Relaxed structures: Ti2NbCo9

The amount of Ni in Ti2NbCo9 was varied, by putting it in place of one Co atom (site 3 of 4) in cells of 24 and 12 atoms. In each cell the atoms and the lattice relaxed.

Ti2NbCo9 (Cmmm), relaxed in PBEsol (VASP):
{"group": "Cmmm", "cell": {"a": 5.013, "b": 15.03, "c": 3.542}, "sites": [["Co", "2a", 0, 0, 0], ["Co", "4f", 0.25, 0.25, 0.5], ["Co", "4i", 0, 0.3321, 0], ["Co", "8q", 0.2467, 0.0847, 0.5], ["Nb", "2b", 0, 0.5, 0], ["Ti", "4i", 0, 0.1674, 0]]}

Ni substituting for Co (site 3 of 4) in Ti2NbCo9 (Cmmm), 5.56% Ni, relaxed in r2SCAN (VASP):
24
Lattice="5.048 -0.0001 3.5519 -5.048 0.0001 3.5519 2.5241 -7.5699 0" pbc="T T T"
Co 1.277 -6.289 1.776
Co 3.772 -6.289 1.775
Co -1.265 -3.785 1.777
Co 1.264 -3.785 1.776
Co 3.784 -3.785 1.775
Co -1.249 -1.28 1.777
Co 1.25 -1.28 1.773
Nb 0 -7.546 3.552
Ti -2.524 -5.061 3.552
Co 0.005 -5.021 3.552
Ti 2.525 -5.035 3.552
Co 5.043 -5.025 3.552
Ni -2.524 -2.543 3.552
Ti 0.023 -2.531 3.552
Co 2.524 -2.54 3.552
Ti 5.025 -2.538 3.552
Co 0.004 -0.004 3.552
Nb 2.524 -0.001 3.552
Co 5.044 -0.008 3.552
Co 1.277 -6.289 5.328
Co 3.772 -6.289 5.329
Co 1.264 -3.785 5.327
Co -1.249 -1.28 5.327
Co 1.25 -1.28 5.331

Ni substituting for Co (site 3 of 4) in Ti2NbCo9 (Cmmm), 5.56% Ni, relaxed in PBEsol (VASP):
24
Lattice="5.0211 -0.0001 3.5343 -5.0211 0.0001 3.5343 2.5107 -7.5284 0" pbc="T T T"
Co 1.271 -6.253 1.767
Co 3.75 -6.253 1.767
Co 1.257 -3.765 1.769
Co 3.764 -3.765 1.769
Co -1.241 -1.274 1.767
Co 1.241 -1.274 1.766
Nb 0 -7.506 3.534
Ti -2.51 -5.031 3.534
Co 0.003 -4.992 3.534
Ti 2.51 -5.007 3.534
Co 5.018 -4.997 3.534
Ni -2.511 -2.53 3.534
Ti 0.021 -2.518 3.534
Co 2.511 -2.527 3.534
Ti 5 -2.524 3.534
Co 0.002 -0.003 3.534
Nb 2.511 -0.001 3.534
Co 5.019 -0.008 3.534
Co 1.271 -6.253 5.301
Co 3.75 -6.253 5.302
Co 1.257 -3.765 5.299
Co 3.764 -3.765 5.3
Co -1.241 -1.274 5.301
Co 1.241 -1.274 5.302
